Relaxed structures: GeSiO4

In GeSiO4, every Ge atom was replaced by Ti, Zr, Sn or Hf. Each began in the structure of GeSiO4, and the atoms and the lattice relaxed within its symmetry.

GeSiO4 (C2), relaxed in PBE (GPAW) (doubtful):
{"group": "C2", "cell": {"a": 5.034, "b": 8.996, "c": 8.551, "beta": 91.65}, "sites": [["Ge", "4c", 0.097, 0.335, 0.1941], ["O", "2a", 0, 0.3765, 0], ["O", "2b", 0, 0.6567, 0.5], ["O", "4c", 0.1562, 0.6947, 0.8014], ["O", "4c", 0.1748, 0.291, 0.6879], ["O", "4c", 0.2345, 0.502, 0.2711], ["Si", "4c", 0.0975, 0.6606, 0.3203]]}

ZrSiO4 (P312), relaxed in PBE (GPAW):
{"group": "P312", "cell": {"a": 5.877, "c": 9.519}, "sites": [["O", "1d", "1/3", "2/3", 0.5], ["O", "1e", "2/3", "1/3", 0], ["O", "6l", 0.029, 0.5134, 0.7287], ["Si", "2h", "1/3", "2/3", 0.3286], ["Zr", "2i", "2/3", "1/3", 0.2052]]}

HfSiO4 (C2), relaxed in PBE (GPAW):
{"group": "C2", "cell": {"a": 5.876, "b": 10.178, "c": 9.524, "beta": 90.0}, "sites": [["Hf", "4c", 0.0024, 0.3333, 0.2053], ["O", "2a", 0, 0.3327, 0], ["O", "2b", 0, 0.6657, 0.5], ["O", "4c", 0.0021, 0.5149, 0.2708], ["O", "4c", 0.2243, 0.7434, 0.7292], ["O", "4c", 0.2316, 0.7424, 0.2732], ["Si", "4c", 0.0024, 0.6667, 0.3288]]}

ZrSiO4 (C2), held on the lattice of GeSiO4, relaxed in PBE (GPAW):
{"group": "C2", "cell": {"a": 5.034, "b": 8.996, "c": 8.551, "beta": 91.65}, "sites": [["O", "2a", 0, 0.3631, 0], ["O", "2b", 0, 0.6388, 0.5], ["O", "4c", 0.0801, 0.6819, 0.8008], ["O", "4c", 0.1487, 0.3036, 0.6544], ["O", "4c", 0.1714, 0.0149, 0.7092], ["Si", "4c", 0.1526, 0.6609, 0.3366], ["Zr", "4c", 0.1488, 0.3377, 0.2078]]}
